Crystal record: TaSn4S10 (P-3m1)

This crystal was built from MoSn4S10 (P-3m1; itself made from SnS2 by substitution) by replacing Mo by Ta.

How was it computed?
The geometry is from rVV10 (420 eV cutoff) under symmetry constraints.

Computing times, on virtual CPUs of a shared Intel Xeon (Granite Rapids) server
Method | k-points | One run
rVV10 | 10×10×1 | 84 s on 1 CPU
One run is the wall time to compute the 15-atom cell from scratch, at fixed geometry with those k-points, plus any analysis of its bands, orbitals and charges, which differs between methods.

The density of states is a broadened average over interpolated bands, and can be 20% or more from the value at the Fermi level itself. The formation energy's elemental references include the S8 molecule. The geometry comes from the rVV10 functional, which tends to make lattice constants too large, by up to about 3%.

Where are the atoms?
The crystal is trigonal, P-3m1 (No. 164), with a = 3.674 Å, c = 29.346 Å. Its sites are S 2d (2/3, 1/3, 0.2520), 2d (1/3, 2/3, 0.1527), 2d (2/3, 1/3, 0.0497), 2d (1/3, 2/3, 0.3551), 2d (2/3, 1/3, 0.4516); Ta 1b (0, 0, 1/2); Sn 2c (0, 0, 0.3035), 2c (0, 0, 0.1012).

What does the calculation predict?
Method | Formation energy (eV/atom) | Volume per atom (Å³) | Density of states within 0.4 eV of E_F (states/eV per atom)
rVV10 | −0.598 | 22.87 | 0.18

It has no band gap in rVV10, and the states at the Fermi level are mainly Ta d.